Crystal record: Rh4Cu (I4/mmm)

Rh4Cu was derived from Rh4Ni (I4/mmm) by replacing Ni by Cu.

VASP relaxed the cell in r2SCAN, with PBE PAW potentials (Cu, Rh_pv), a 500 eV cutoff, Gaussian smearing of 0.1 eV. A copy was also relaxed with the machine-learned potential MACE-MPA-0.

Computing times, on virtual CPUs of a shared Intel Xeon server
Method | k-points | One run
r2SCAN (VASP) | 13×13×13 | 3.4 min on 6 CPUs
TM (VASP) | 13×13×13 | 4.1 min on 4 CPUs
MACE-MPA-0 | n/a | under 1 s on 1 CPU
One run is the wall time to compute the 5-atom cell from scratch, at fixed geometry with those k-points, plus any analysis of its bands, orbitals and charges, which differs between methods.

The density of states is a broadened average over interpolated bands, and can be 20% or more from the value at the Fermi level itself.

The crystal is tetragonal (I4/mmm). Its primitive cell in fractional coordinates:
a, b, c = 2.691, 2.691, 9.439 Å; α, β, γ = 98.2°, 81.8°, 90°
Cu 0 0 0
Rh 0.1983 0.8017 0.6034
Rh 0.8017 0.1983 0.3966
Rh 0.4027 0.5973 0.1947
Rh 0.5973 0.4027 0.8053

Formation energy (eV/atom): r2SCAN gives 0.038, MACE-MPA-0 gives 0.037
Volume per atom (Å³): r2SCAN gives 13.39, MACE-MPA-0 gives 13.74
Bulk modulus (GPa): MACE-MPA-0 gives 221
Density of states within 0.4 eV of E_F (states/eV per atom): r2SCAN gives 1.27

It has no band gap in r2SCAN, and the states at the Fermi level are mainly Rh d.

At 0 K, MACE-MPA-0 finds no imaginary vibration in a supercell of 80 atoms. In r2SCAN it is unstable against its elements.